Crystal record: In5N2Sb3 (I-4m2)

This crystal was derived from In5As2Sb3 (I-4m2; itself made from InSb by substitution) by replacing As by N.

VASP relaxed the cell in PBE, with PBE PAW potentials (N, In_d, Sb), a 520 eV cutoff, Gaussian smearing of 0.1 eV. A copy was also relaxed with the machine-learned potential SevenNet-0 and LAK (VASP).

Computing times, on virtual CPUs of a shared server
Method | k-points | One run
PBE (VASP) | 7×7×7 | 5.2 min on 2 CPUs
LAK (VASP) | 7×7×7 | 5.9 min on 16 CPUs
SevenNet-0 | n/a | under 1 s on 1 CPU
One run is the wall time to compute the 10-atom cell from scratch, at fixed geometry with those k-points, plus any analysis of its bands, orbitals and charges, which differs between methods.

The density of states is a broadened average over interpolated bands, and can be 20% or more from the value at the Fermi level itself.

The crystal is tetragonal (I-4m2). Its primitive cell in extended XYZ format, in Å:
10
Lattice="0 -4.1202 0 -4.1202 0 0 2.0601 -2.0601 -15.8304" pbc="T T T"
N 0 -2.06 -4.903
N 0 -2.06 -10.927
In 0 0 0
In -2.06 -2.06 -3.887
In 0 -4.12 -5.962
In -2.06 -2.06 -9.868
In 0 -4.12 -11.943
Sb -2.06 -4.12 -7.915
Sb -2.06 -4.12 -13.95
Sb -2.06 -4.12 -1.88

At 0 K, SevenNet-0 finds a vibration that is very soft or unstable. In PBE it is unstable against its elements.

Formation energy (eV/atom): PBE gives 0.258, SevenNet-0 gives 0.187
Volume per atom (Å³): PBE gives 26.87, SevenNet-0 gives 26.87, LAK gives 27.54
Bulk modulus (GPa): SevenNet-0 gives 55
Density of states at E_F (states/eV per atom): PBE gives 0.39, LAK gives 0.27

It has no band gap in PBE.